Crystal record: NaSrCoH6 (P3m1)

The starting structure is a calculated one from the Alexandria database (agm005098759).

We optimised the atoms and lattice with plane-wave HSE06 in our DFT code, keeping the symmetry. We then ran revTPSS (VASP) on the result. For comparison we relaxed it with r2SCAN (our DFT code) and the machine-learned potential SevenNet-l3i5.

Computing times, on virtual CPUs of a shared AMD EPYC server
Method | k-points | One run
HSE06 (our DFT code) | 6×6×6 | 42 s on 2 CPUs
HSE06 (VASP) | 4×4×4 | not given
r2SCAN (our DFT code) | 6×6×6 | 19 s on 1 CPU
revTPSS (VASP) | 6×6×6 | not given
HISS (our DFT code) | 4×4×4 | 43 s on 1 CPU
SevenNet-l3i5 | n/a | under 1 s on 1 CPU
PBEsol+DMFT (w2dynamics) | 8×8×8 | not given
One run is the wall time to compute the 9-atom cell from scratch, at fixed geometry with those k-points, plus any analysis of its bands, orbitals and charges, which differs between methods. Semilocal runs correct the energies, forces and stresses of HSE06 (VASP) and HISS (our DFT code) for a coarse k-mesh, and a single run's time leaves them out. DMFT's k-points and times are for primitive cells, which can have fewer atoms, and one run covers its bands and all the iterations of its loop.

The properties listed below are for a state with no moment on Co. A review of the runs doubts the band gap from HISS (our DFT code), as the k-points may have missed a band edge, or a crossing of bands.

Property | Method and value
Band gap (eV) | HSE06 gives 3.86, r2SCAN gives 2.26, revTPSS gives 1.98
Formation energy (eV/atom) | HSE06 gives −0.396, r2SCAN gives −0.410, SevenNet-l3i5 gives −0.266
Volume per atom (Å³) | HSE06 gives 10.33, r2SCAN gives 10.27, SevenNet-l3i5 gives 10.77
Harmonic-mean electron mass (m_e) | r2SCAN gives 1.227
Highest TO phonon at Γ (cm⁻¹) | SevenNet-l3i5 gives 1669

In HSE06 the gap is indirect; the valence edge is mainly H s and Co p; the conduction edge is mainly Co d. Dynamical mean-field theory (PBEsol+DMFT in w2dynamics; U = 7.3 eV and J = 0.88 eV on Co d) describes the paramagnet at 600 K. Such results depend on U and J, and a gap is typically 0.6 eV off. The paramagnet is an insulator, whose states are 95% Co d just below the gap and 38% just above. It has a gap of about 1.9 eV and no large unscreened d moment.

At 0 K, PBEsol in our DFT code finds no imaginary vibration at the zone centre, though SevenNet-l3i5 finds almost no stiffness against one strain.

The crystal is trigonal (P3m1). Its primitive cell in POSCAR format:
NaSrCoH6
1.0
4.8955 0 0
-2.4478 4.2396 0
0 0 4.4801
H Na Co Sr
6 1 1 1
Direct
0.5151 0.4849 0.986
0.5151 0.0302 0.986
0.9698 0.4849 0.986
0.8136 0.1864 0.3855
0.8136 0.6273 0.3855
0.3727 0.1864 0.3855
0 0 0.0066
0.6667 0.3333 0.1825
0.3333 0.6667 0.4865

Co has 6 H at 1.54 to 1.56 Å.